Relaxed structures: HfZr3O8

One point defect at a time was put into HfZr3O8: O vacancy (site 4 of 4); Hf vacancy. The perfect cell has 48 atoms. Its lattice was held, and the atoms relaxed.

A neutral O vacancy (site 4 of 4) in HfZr3O8 (P-4m2), 48-atom cell, relaxed in PBEsol (Quantum ESPRESSO):
47
Lattice="0 5.0623 5.0623 0 -5.0623 5.0623 10.3391 -5.0623 0" pbc="T T T"
O 6.704 -3.793 1.263
O 9.296 -3.787 1.269
O 1.042 -1.266 1.266
O 3.649 -1.266 1.266
Zr 7.749 -5.073 2.521
Hf 5.169 -2.521 2.521
Zr 10.313 -2.526 2.526
Zr 2.575 -0.015 2.516
Zr 0.032 -2.563 2.563
O 6.704 -6.331 3.801
O 9.296 -6.325 3.806
O 3.551 -3.797 3.797
O 6.157 -3.797 3.797
O 8.78 -3.797 3.797
O 1.539 -1.344 3.755
O 4.134 -1.257 3.789
O 6.704 -1.263 3.793
O 9.296 -1.269 3.787
O 1.046 1.266 3.797
O 3.622 1.266 3.797
Zr 0.032 -5.031 5.031
Zr 7.763 -7.598 5.058
Hf 5.169 -5.072 5.072
Zr 10.313 -5.068 5.068
Zr 2.598 -2.519 5.074
Zr 7.749 -2.521 5.073
Hf 5.171 0.003 5.059
Zr 2.575 2.547 5.078
O 1.539 -3.839 6.25
O 6.218 -6.328 6.328
O 8.802 -6.328 6.328
O 4.134 -3.805 6.337
O 6.704 -3.801 6.331
O 9.296 -3.806 6.325
O 1.06 -1.266 6.328
O 3.665 -1.266 6.328
O 6.199 -1.266 6.328
O 8.77 -1.266 6.328
O 4.134 1.274 6.319
O 1.539 1.308 6.406
Zr 7.763 -5.058 7.598
Hf 5.171 -2.534 7.597
Zr 2.598 -0.012 7.582
O 6.231 -3.797 8.859
O 8.863 -3.797 8.859
O 4.134 -1.274 8.867
O 1.539 -1.187 8.901

A neutral Hf vacancy in HfZr3O8 (P-4m2), 48-atom cell, spin-polarized, relaxed in PBEsol (Quantum ESPRESSO):
{"group": "I-4m2", "cell": {"a": 7.159, "c": 20.678}, "sites": [["Hf", "2b", 0, 0, 0.5], ["Hf", "4f", 0, 0.5, 0.004], ["O", "8i", 0, 0.2378, 0.4481], ["O", "8i", 0, 0.2465, 0.1985], ["O", "8i", 0, 0.2478, 0.6987], ["O", "8i", 0, 0.2542, 0.3233], ["O", "8i", 0, 0.2544, 0.8236], ["O", "8i", 0, 0.2552, 0.9447], ["O", "8i", 0, 0.2672, 0.5731], ["O", "8i", 0, 0.2766, 0.0747], ["Zr", "2c", 0, 0.5, 0.25], ["Zr", "2d", 0, 0.5, 0.75], ["Zr", "4e", 0, 0, 0.2513], ["Zr", "16j", 0.246, 0.2489, 0.1247]]}
